Relaxed structures: YbBr2

In YbBr2, one Yb atom in 8 was replaced by La, Gd or Lu. All runs used one cell of 24 atoms, in which the atoms and the lattice relaxed.

YbBr2 (Pbcn), relaxed in OFR2 (VASP):
{"group": "Pbcn", "cell": {"a": 6.453, "b": 7.938, "c": 7.093}, "sites": [["Br", "8d", 0.2436, 0.1104, 0.5785], ["Yb", "4c", 0, 0.1451, 0.25]]}

La substituting for Yb in YbBr2 (Pbcn), 1 in 8, relaxed in r2SCAN (our DFT code) (doubtful):
24
Lattice="-6.6172 0 -7.3201 6.6072 0 -7.3041 6.6122 -8.213 0.008" pbc="T T T"
Yb 3.297 -5.194 -12.792
Yb -0.032 -1.145 -12.8
Br 4.914 -7.301 -11.649
Br 4.948 -3.172 -11.527
Br 1.698 -1.028 -10.494
Br 1.734 -5.045 -10.354
La 6.606 -7.154 -9.132
Yb 3.341 -2.953 -9.121
Br -1.747 -5.045 -7.926
Br 5.008 -0.923 -7.908
Br 4.933 -4.99 -7.826
Br -1.71 -1.028 -7.786
Br 1.584 -7.249 -6.718
Br 1.701 -3.156 -6.736
Br 8.264 -3.172 -6.737
Br 8.298 -7.301 -6.615
Yb 3.302 -5.254 -5.48
Yb 0.02 -1.145 -5.48
Br 5.021 -7.249 -4.242
Br 4.903 -3.156 -4.224
Br 1.672 -4.99 -3.134
Br 1.596 -0.923 -3.052
Yb 6.611 -7.029 -1.82
Yb 3.264 -2.953 -1.839

La substituting for Yb in YbBr2 (Pbcn), 1 in 8, relaxed in PBEsol (our DFT code):
24
Lattice="-6.5468 0 -7.2253 6.5053 0 -7.181 6.526 -8.127 0.0222" pbc="T T T"
Yb 3.227 -5.129 -12.594
Yb -0.062 -1.115 -12.603
Br 4.8 -7.23 -11.433
Br 4.874 -3.143 -11.348
Br 1.668 -1.012 -10.337
Br 1.679 -4.975 -10.194
La 6.5 -7.102 -8.982
Yb 3.285 -2.928 -8.971
Br -1.73 -4.975 -7.814
Br 4.911 -0.903 -7.763
Br 4.88 -4.935 -7.702
Br -1.72 -1.012 -7.67
Br 1.561 -7.182 -6.624
Br 1.655 -3.14 -6.629
Br 8.126 -3.143 -6.615
Br 8.2 -7.23 -6.53
Yb 3.247 -5.203 -5.391
Yb 0.01 -1.115 -5.405
Br 4.933 -7.182 -4.159
Br 4.839 -3.14 -4.153
Br 1.615 -4.935 -3.08
Br 1.584 -0.903 -3.02
Yb 6.521 -6.966 -1.779
Yb 3.21 -2.928 -1.811

La substituting for Yb in YbBr2 (Pbcn), 1 in 8, relaxed in OFR2 (VASP):
24
Lattice="-6.4522 0 -7.161 6.4643 0 -7.1651 6.4582 -8.0019 -0.0021" pbc="T T T"
Yb -0.018 -1.145 -12.578
Yb 3.24 -5.068 -12.536
Br 4.811 -7.144 -11.439
Br 4.843 -3.105 -11.28
Br 1.682 -0.989 -10.324
Br 1.707 -4.906 -10.157
La 6.466 -6.954 -8.956
Yb 3.26 -2.865 -8.941
Br -1.692 -4.906 -7.751
Br 4.897 -0.882 -7.777
Br 4.833 -4.828 -7.654
Br -1.667 -0.989 -7.583
Br 1.55 -7.07 -6.587
Br 1.669 -3.086 -6.606
Br 8.089 -3.105 -6.632
Br 8.12 -7.144 -6.473
Yb 3.234 -5.131 -5.373
Yb 0.033 -1.145 -5.329
Br 4.917 -7.07 -4.159
Br 4.798 -3.086 -4.14
Br 1.634 -4.828 -3.093
Br 1.571 -0.882 -2.97
Yb 6.46 -6.829 -1.793
Yb 3.208 -2.865 -1.806

Lu substituting for Yb in YbBr2 (Pbcn), 1 in 8, relaxed in r2SCAN (our DFT code) (doubtful):
24
Lattice="-6.5818 0 -7.287 6.493 0 -7.1868 6.5374 -8.1464 0.0501" pbc="T T T"
Yb 3.191 -5.187 -12.64
Yb -0.083 -1.096 -12.578
Br 4.819 -3.117 -11.433
Br 4.873 -7.157 -11.292
Br 1.614 -4.974 -10.238
Br 1.545 -0.911 -10.188
Lu 6.482 -7.081 -8.996
Yb 3.289 -2.949 -9.005
Br -1.725 -4.974 -7.854
Br -1.656 -0.911 -7.904
Br 4.897 -5.088 -7.807
Br 4.896 -0.928 -7.705
Br 1.568 -7.229 -6.66
Br 8.091 -7.157 -6.7
Br 1.653 -3.163 -6.643
Br 8.145 -3.117 -6.559
Yb -0.028 -1.096 -5.515
Yb 3.235 -5.248 -5.403
Br 4.818 -3.163 -4.163
Br 4.903 -7.229 -4.146
Br 1.575 -0.928 -3.1
Br 1.574 -5.088 -2.998
Yb 6.526 -7.015 -1.759
Yb 3.182 -2.949 -1.8

Lu substituting for Yb in YbBr2 (Pbcn), 1 in 8, relaxed in PBEsol (our DFT code):
24
Lattice="-6.5067 0 -7.2012 6.3909 0 -7.0769 6.4488 -8.0568 0.0622" pbc="T T T"
Yb 3.123 -5.114 -12.462
Yb -0.109 -1.065 -12.397
Br 4.752 -3.089 -11.272
Br 4.764 -7.077 -11.117
Br 1.565 -4.908 -10.09
Br 1.522 -0.912 -10.054
Lu 6.376 -7.023 -8.862
Yb 3.244 -2.928 -8.873
Br -1.71 -4.908 -7.757
Br -1.666 -0.912 -7.794
Br 4.838 -5.026 -7.684
Br 4.796 -0.906 -7.572
Br 1.551 -7.158 -6.578
Br 7.989 -7.077 -6.607
Br 1.606 -3.137 -6.551
Br 8.001 -3.089 -6.451
Yb -0.035 -1.065 -5.45
Yb 3.181 -5.186 -5.323
Br 4.811 -7.158 -4.069
Br 4.756 -3.137 -4.095
Br 1.566 -0.906 -3.075
Br 1.523 -5.026 -2.962
Yb 3.118 -2.928 -1.774
Yb 6.434 -6.95 -1.723

Lu substituting for Yb in YbBr2 (Pbcn), 1 in 8, relaxed in OFR2 (VASP):
24
Lattice="-6.4341 0 -7.1309 6.3414 0 -7.0275 6.3877 -7.951 0.0517" pbc="T T T"
Yb 3.113 -5.066 -12.363
Yb -0.092 -1.084 -12.317
Br 4.705 -3.053 -11.178
Br 4.736 -7.003 -11.064
Br 1.579 -4.847 -10.012
Br 1.518 -0.905 -9.996
Lu 6.33 -6.908 -8.797
Yb 3.209 -2.866 -8.808
Br -1.695 -4.847 -7.686
Br -1.634 -0.905 -7.702
Br 4.781 -4.929 -7.617
Br 4.783 -0.897 -7.541
Br 1.524 -7.059 -6.517
Br 7.924 -7.003 -6.53
Br 1.613 -3.094 -6.5
Br 7.955 -3.053 -6.417
Yb -0.023 -1.084 -5.381
Yb 3.159 -5.132 -5.284
Br 4.794 -7.059 -4.05
Br 4.705 -3.094 -4.067
Br 1.537 -4.929 -2.95
Br 1.535 -0.897 -3.026
Yb 3.109 -2.866 -1.76
Yb 6.376 -6.833 -1.718
